Magnetic moments of Sr3MoCrO7 (I4mm)

The starting structure is that of Sr3RuMnO7 (I4mm), with Mn replaced by Cr, and Ru replaced by Mo.

Method
VASP relaxed the atoms and the lattice in PBE+U, with PBE PAW potentials (O, Cr_pv, Sr_sv, Mo_pv), a 520 eV cutoff, Gaussian smearing of 0.05 eV, U = 3.7 eV on Cr d, U = 4.38 eV on Mo d and 4×4×4 k-points along the computed cell's own vectors. r2SCAN was run once at that geometry, with no U, from the same starting spins. Its potential for Cr has the 3p shell in the core. The spins are collinear and spin–orbit coupling is left out, so no moment has an orbital part. An atom's moment is the part within a sphere round it, so the atoms' moments needn't add up to the cell's. In a test, such moments on V to Ni lay typically 0.2 to 0.4 μB from measured ordered moments. In a test, a search of spin orders like the one below ended with antiparallel spins for three in four known antiferromagnets, and with parallel ones for seven in eight ferromagnets.

Computing times, on virtual CPUs of a shared Intel Xeon server
Method | k-points | Work | Runs | Total CPU time
PBE+U (VASP) | 4×4×4 | 1 cell of 24 atoms, relaxed | 8 | 5.5 h
r2SCAN (VASP) | 4×4×4 | 1 cell of 24 atoms, fixed geometry | 1 | 1.8 h
A total includes any relaxation, mostly from another method's geometry, and further runs for band edges, spin states, other properties or references, whose cells and meshes can differ.

The PBE+U formation energy is against the pure elements, each relaxed by the same method but with no U on Cr or Mo. It includes the fitted corrections of Wang et al. (2021) that the Materials Project uses: −0.687 eV for each O, −1.999 eV for each Cr and −3.202 eV for each Mo. In a test on known compounds, such values lay typically 0.05 eV per atom from measured enthalpies, and over 0.18 in one case of ten. It doesn't show whether the crystal is stable against other compounds.

Structure
The crystal is tetragonal (I4mm). Its 24-atom cell in fractional coordinates:
a, b, c = 5.676, 5.676, 10.612 Å; α, β, γ = 74.49°, 90°, 90°
O 0.5 0.698 0.6041
O 0.5 0.3081 0.3838
O 0.25 0.8442 0.8117
O 0.75 0.8442 0.8117
O 0.75 0.1508 0.1984
O 0.25 0.1508 0.1984
O 0.5 0.4944 0.0111
O 0 0.198 0.6041
O 0 0.8081 0.3838
O 0.75 0.3442 0.8117
O 0.25 0.3442 0.8117
O 0.25 0.6508 0.1984
O 0.75 0.6508 0.1984
O 0 0.9944 0.0111
Cr 0.5 0.6007 0.7986
Cr 0 0.1007 0.7986
Sr 0.5 0.813 0.374
Sr 0.5 0.1796 0.6408
Sr 0.5 0.0129 0.9742
Sr 0 0.313 0.374
Sr 0 0.6796 0.6408
Sr 0 0.5129 0.9742
Mo 0.5 0.4033 0.1933
Mo 0 0.9033 0.1933

Spin moments in μB, in the same order of atoms:
PBE+U: −0.02 0.02 0.00 0.00 0.00 0.00 0.02 0.02 −0.02 0.00 0.00 0.00 0.00 −0.02 2.87 −2.87 0.00 0.00 0.00 0.00 0.00 0.00 −0.87 0.87
r2SCAN: −0.01 0.02 0.00 0.00 0.00 0.00 0.01 0.01 −0.02 0.00 0.00 0.00 0.00 −0.01 2.75 −2.75 0.00 0.00 0.00 0.00 0.00 0.00 −0.64 0.64

Results
Net spin moment of the 24-atom cell: PBE+U gives 0.00 μB, r2SCAN gives 0.00 μB
Formation energy: PBE+U gives −2.782 eV/atom
Volume: PBE+U gives 13.72 Å³ per atom

In PBE+U the state given has antiparallel spins that cancel, and a gap at the computed k-points. Its spins started with sizes of 4 μB on Cr and 1 μB on Mo. The cell was doubled to hold this order. The crystal was first relaxed from a start with parallel spins, and two other patterns of signs were then tried at that geometry. The lower lay 235 meV per atom of Cr or Mo below the first state, so it was relaxed in its turn and is the one given. The first had parallel spins, with a net moment of 6.00 μB for this cell. An order that wasn't tried may lie lower. The relaxation kept the symmetry of the atoms and their starting spins. Any distortions of under 0.02 Å were then averaged out.